Relaxed structures: Li2SiO3

Biaxial strain was applied to Li2SiO3 in the (100) plane. Positive strain is tensile. The atoms and the rest of the lattice relaxed, so that the only stress is the imposed one.

Li2SiO3 (Cmc21), relaxed in LDA (VASP):
{"group": "Cmc2_1", "cell": {"a": 9.254, "b": 5.292, "c": 4.612}, "sites": [["Li", "8b", 0.1739, 0.3418, 0.4957], ["O", "4a", 0, 0.1199, 0.6384], ["O", "8b", 0.1472, 0.3128, 0.0839], ["Si", "4a", 0, 0.1742, 0.9976]]}

Li2SiO3 (Cmc21), -0.8% biaxial strain in the (100) plane, relaxed in LDA (VASP):
{"group": "Cmc2_1", "cell": {"a": 9.306, "b": 5.249, "c": 4.575}, "sites": [["Li", "8b", 0.1743, 0.3402, 0.4977], ["O", "4a", 0, 0.1222, 0.6351], ["O", "8b", 0.1469, 0.3128, 0.0839], ["Si", "4a", 0, 0.1753, 0.997]]}

Li2SiO3 (Cmc21), -1.6% biaxial strain in the (100) plane, relaxed in LDA (VASP):
{"group": "Cmc2_1", "cell": {"a": 9.362, "b": 5.207, "c": 4.538}, "sites": [["Li", "8b", 0.1747, 0.3385, 0.4998], ["O", "4a", 0, 0.1245, 0.6318], ["O", "8b", 0.1466, 0.3127, 0.0837], ["Si", "4a", 0, 0.1764, 0.9964]]}

Li2SiO3 (Cmc21), -2.4% biaxial strain in the (100) plane, relaxed in LDA (VASP):
{"group": "Cmc2_1", "cell": {"a": 9.421, "b": 5.165, "c": 4.501}, "sites": [["Li", "8b", 0.1752, 0.3367, 0.5019], ["O", "4a", 0, 0.1268, 0.6285], ["O", "8b", 0.1463, 0.3126, 0.0835], ["Si", "4a", 0, 0.1775, 0.9959]]}

Li2SiO3 (Cmc21), -2.4% biaxial strain in the (100) plane, relaxed in r2SCAN (our DFT code):
{"group": "Cmc2_1", "cell": {"a": 9.502, "b": 5.236, "c": 4.552}, "sites": [["Li", "8b", 0.1749, 0.3389, 0.5009], ["O", "4a", 0, 0.1225, 0.634], ["O", "8b", 0.1444, 0.31, 0.0815], ["Si", "4a", 0, 0.175, 0.9963]]}

Li2SiO3 (Cmc21), -2.4% biaxial strain in the (100) plane, other dimensions held, relaxed in LDA (VASP):
{"group": "Cmc2_1", "cell": {"a": 9.254, "b": 5.165, "c": 4.501}, "sites": [["Li", "8b", 0.1743, 0.3375, 0.5008], ["O", "4a", 0, 0.1265, 0.6286], ["O", "8b", 0.1478, 0.3142, 0.0847], ["Si", "4a", 0, 0.1774, 0.9957]]}
